Relaxed structures: NbN

In NbN, one Nb atom in 18 was replaced by Ag, Sn or Sb. All runs used one cell of 36 atoms, in which the atoms and the lattice relaxed.

Ag substituting for Nb in NbN (P63/mmc), 1 in 18, relaxed in r2SCAN:
{"group": "R3m", "cell": {"a": 8.966, "c": 16.665}, "sites": [["Ag", "3a", 0, 0, 0.9706], ["N", "9b", 0.0924, 0.5462, 0.5518], ["N", "9b", 0.0937, 0.5469, 0.7246], ["N", "9b", 0.1104, 0.5552, 0.2238], ["N", "9b", 0.1105, 0.221, 0.7227], ["N", "9b", 0.1107, 0.2214, 0.2217], ["N", "9b", 0.1109, 0.5554, 0.0558], ["Nb", "3a", 0, 0, 0.3055], ["Nb", "3a", 0, 0, 0.6399], ["Nb", "9b", 0.2204, 0.1102, 0.4739], ["Nb", "9b", 0.2213, 0.1107, 0.135], ["Nb", "9b", 0.2222, 0.1111, 0.8076], ["Nb", "18c", 0.0005, 0.3304, 0.3056]]}

Ag substituting for Nb in NbN (P63/mmc), 1 in 18, relaxed in PBEsol:
{"group": "R3m", "cell": {"a": 8.928, "c": 16.461}, "sites": [["Ag", "3a", 0, 0, 0.9703], ["N", "9b", 0.0923, 0.5461, 0.5517], ["N", "9b", 0.0939, 0.5469, 0.7245], ["N", "9b", 0.1104, 0.2207, 0.2215], ["N", "9b", 0.1104, 0.5552, 0.2238], ["N", "9b", 0.1104, 0.2208, 0.7227], ["N", "9b", 0.1111, 0.2222, 0.3894], ["Nb", "3a", 0, 0, 0.3057], ["Nb", "3a", 0, 0, 0.6399], ["Nb", "9b", 0.2201, 0.11, 0.4741], ["Nb", "9b", 0.2208, 0.1104, 0.1347], ["Nb", "9b", 0.2222, 0.4444, 0.4743], ["Nb", "18c", 0.0006, 0.3311, 0.3056]]}

Ag substituting for Nb in NbN (P63/mmc), 1 in 18, relaxed in HSE06:
{"group": "R3m", "cell": {"a": 8.913, "c": 16.542}, "sites": [["Ag", "3a", 0, 0, 0.9705], ["N", "9b", 0.092, 0.546, 0.5519], ["N", "9b", 0.0935, 0.5468, 0.7244], ["N", "9b", 0.1102, 0.2205, 0.7227], ["N", "9b", 0.1107, 0.2214, 0.2217], ["N", "9b", 0.1107, 0.5554, 0.0557], ["N", "9b", 0.1108, 0.5554, 0.2238], ["Nb", "3a", 0, 0, 0.3056], ["Nb", "3a", 0, 0, 0.64], ["Nb", "9b", 0.2207, 0.1103, 0.474], ["Nb", "9b", 0.2216, 0.1108, 0.1349], ["Nb", "9b", 0.2222, 0.4443, 0.4743], ["Nb", "18c", 0.0005, 0.3301, 0.3056]]}

Sn substituting for Nb in NbN (P63/mmc), 1 in 18, relaxed in r2SCAN:
{"group": "R3m", "cell": {"a": 8.936, "c": 16.892}, "sites": [["N", "9b", 0.0971, 0.5486, 0.7278], ["N", "9b", 0.0999, 0.55, 0.5492], ["N", "9b", 0.1094, 0.5547, 0.2232], ["N", "9b", 0.1107, 0.2213, 0.3889], ["N", "9b", 0.1107, 0.5554, 0.3879], ["N", "9b", 0.1108, 0.2216, 0.2232], ["Nb", "3a", 0, 0, 0.3061], ["Nb", "3a", 0, 0, 0.6388], ["Nb", "9b", 0.2202, 0.1101, 0.4742], ["Nb", "9b", 0.2211, 0.1106, 0.1377], ["Nb", "9b", 0.222, 0.444, 0.4713], ["Nb", "18c", 0, 0.3333, 0.9723], ["Sn", "3a", 0, 0, 0.9715]]}

Sn substituting for Nb in NbN (P63/mmc), 1 in 18, relaxed in PBEsol:
{"group": "R3m", "cell": {"a": 8.91, "c": 16.665}, "sites": [["N", "9b", 0.0944, 0.5472, 0.7275], ["N", "9b", 0.0975, 0.5487, 0.5492], ["N", "9b", 0.1091, 0.5546, 0.2233], ["N", "9b", 0.1105, 0.221, 0.3892], ["N", "9b", 0.1105, 0.221, 0.2228], ["N", "9b", 0.111, 0.5555, 0.3882], ["Nb", "3a", 0, 0, 0.3061], ["Nb", "3a", 0, 0, 0.6389], ["Nb", "9b", 0.2196, 0.1098, 0.4746], ["Nb", "9b", 0.2208, 0.1104, 0.1369], ["Nb", "9b", 0.222, 0.4439, 0.4715], ["Nb", "18c", 0.0001, 0.3339, 0.9723], ["Sn", "3a", 0, 0, 0.9716]]}

Sn substituting for Nb in NbN (P63/mmc), 1 in 18, relaxed in HSE06:
{"group": "R3m", "cell": {"a": 8.878, "c": 16.782}, "sites": [["N", "9b", 0.0969, 0.5485, 0.7279], ["N", "9b", 0.0997, 0.5499, 0.549], ["N", "9b", 0.1095, 0.5548, 0.2233], ["N", "9b", 0.1106, 0.2212, 0.3889], ["N", "9b", 0.1107, 0.2214, 0.2232], ["N", "9b", 0.1109, 0.5555, 0.3879], ["Nb", "3a", 0, 0, 0.3061], ["Nb", "3a", 0, 0, 0.6388], ["Nb", "9b", 0.2202, 0.1101, 0.4742], ["Nb", "9b", 0.2211, 0.1106, 0.1376], ["Nb", "9b", 0.222, 0.4441, 0.4713], ["Nb", "18c", 0.0005, 0.3338, 0.639], ["Sn", "3a", 0, 0, 0.9715]]}

Sb substituting for Nb in NbN (P63/mmc), 1 in 18, relaxed in r2SCAN:
{"group": "R3m", "cell": {"a": 8.945, "c": 16.904}, "sites": [["N", "9b", 0.0942, 0.5471, 0.7273], ["N", "9b", 0.0967, 0.5484, 0.5494], ["N", "9b", 0.1094, 0.5547, 0.2234], ["N", "9b", 0.1106, 0.5553, 0.3882], ["N", "9b", 0.1108, 0.2215, 0.223], ["N", "9b", 0.1108, 0.2216, 0.3888], ["Nb", "3a", 0, 0, 0.306], ["Nb", "3a", 0, 0, 0.639], ["Nb", "9b", 0.2197, 0.1098, 0.4743], ["Nb", "9b", 0.2215, 0.1108, 0.1371], ["Nb", "9b", 0.2217, 0.4434, 0.4717], ["Nb", "18c", 0.0004, 0.3345, 0.9723], ["Sb", "3a", 0, 0, 0.9716]]}

Sb substituting for Nb in NbN (P63/mmc), 1 in 18, relaxed in PBEsol:
{"group": "R3m", "cell": {"a": 8.919, "c": 16.664}, "sites": [["N", "9b", 0.0929, 0.5464, 0.7269], ["N", "9b", 0.0955, 0.5478, 0.5497], ["N", "9b", 0.1093, 0.5546, 0.2234], ["N", "9b", 0.1105, 0.2209, 0.2226], ["N", "9b", 0.1106, 0.2212, 0.3892], ["N", "9b", 0.111, 0.5555, 0.3885], ["Nb", "3a", 0, 0, 0.3061], ["Nb", "3a", 0, 0, 0.6391], ["Nb", "9b", 0.2192, 0.1096, 0.4745], ["Nb", "9b", 0.221, 0.1105, 0.1366], ["Nb", "9b", 0.2217, 0.4434, 0.4719], ["Nb", "18c", 0.0002, 0.3349, 0.9723], ["Sb", "3a", 0, 0, 0.9717]]}

Sb substituting for Nb in NbN (P63/mmc), 1 in 18, relaxed in HSE06:
{"group": "R3m", "cell": {"a": 8.884, "c": 16.798}, "sites": [["N", "9b", 0.0938, 0.5469, 0.7273], ["N", "9b", 0.0964, 0.5482, 0.5493], ["N", "9b", 0.1095, 0.5547, 0.2235], ["N", "9b", 0.1107, 0.2214, 0.2231], ["N", "9b", 0.1108, 0.2216, 0.3888], ["N", "9b", 0.1109, 0.5554, 0.3881], ["Nb", "3a", 0, 0, 0.306], ["Nb", "3a", 0, 0, 0.639], ["Nb", "9b", 0.2197, 0.1099, 0.4743], ["Nb", "9b", 0.2215, 0.1108, 0.137], ["Nb", "9b", 0.2217, 0.4434, 0.4717], ["Nb", "18c", 0.0003, 0.3328, 0.3056], ["Sb", "3a", 0, 0, 0.9717]]}
